Relaxed structures: TaSe2

One point defect at a time was put into a sheet of TaSe2: Se vacancy; Ta vacancy. The perfect cell has 36 atoms. Its lattice was held, and the atoms relaxed.

A neutral Se vacancy in a sheet of TaSe2, 36-atom cell, relaxed in r2SCAN:
35
Lattice="0 12.1667 0 -10.5367 -6.0833 0 0 0 16.3443" pbc="T T F"
Se -7.024 2.028 6.229
Se -3.512 8.111 6.229
Se -5.332 -1.051 6.576
Se -8.794 -1.018 6.616
Se -1.759 -1 6.616
Se -3.502 2.018 6.616
Se -5.205 5.033 6.576
Se -8.777 5.083 6.616
Se -1.743 5.065 6.616
Se -7.035 8.102 6.616
Se 0 8.185 6.576
Ta -7.049 0.313 8.129
Ta -8.497 2.906 8.129
Ta -5.527 2.864 8.129
Ta -3.488 6.397 8.129
Ta -5.009 8.947 8.129
Ta -2.04 8.99 8.129
Ta -3.709 -0.114 8.17
Ta -6.827 5.97 8.17
Ta 0 6.311 8.17
Ta -8.377 -2.809 8.351
Ta -2.16 3.275 8.351
Ta 0 11.701 8.351
Se -8.838 -5.036 9.553
Se -1.699 1.047 9.553
Se 0 3.989 9.553
Se -6.771 -1.882 9.815
Se -3.766 4.202 9.815
Se 0 9.846 9.815
Se -3.491 -2.014 9.892
Se -8.782 0.989 9.892
Se -5.246 1.026 9.892
Se -7.046 4.069 9.892
Se -5.291 7.109 9.892
Se -1.755 7.072 9.892

A neutral Ta vacancy in a sheet of TaSe2, 36-atom cell, relaxed in r2SCAN:
35
Lattice="0 12.1667 0 -10.5367 -6.0833 0 0 0 16.3443" pbc="T T F"
Se -7.04 -4.064 6.552
Se -8.779 -1.013 6.58
Se -5.27 -1.013 6.58
Se -1.771 -1.022 6.56
Se -7.024 2.026 6.58
Se -3.497 2.019 6.552
Se 0 2.045 6.56
Se -8.766 5.061 6.56
Se -5.267 5.07 6.58
Se -1.757 5.07 6.58
Se -3.512 8.11 6.58
Se 0 8.129 6.552
Ta -8.846 -3.155 8.172
Ta -5.268 -3.042 8.172
Ta -7.024 0 8.172
Ta -3.381 0 8.172
Ta -1.691 2.928 8.172
Ta -5.268 3.042 8.172
Ta -8.846 3.155 8.172
Ta -7.155 6.083 8.172
Ta -3.512 6.083 8.172
Ta 0 6.083 8.172
Ta -1.691 9.238 8.172
Se -8.766 -5.061 9.783
Se -7.024 -2.026 9.763
Se -3.497 -2.019 9.791
Se -8.779 1.013 9.763
Se -5.27 1.013 9.763
Se -1.771 1.022 9.783
Se 0 4.038 9.791
Se -7.04 4.064 9.791
Se -3.512 4.057 9.763
Se -5.267 7.097 9.763
Se -1.757 7.096 9.763
Se 0 10.122 9.783
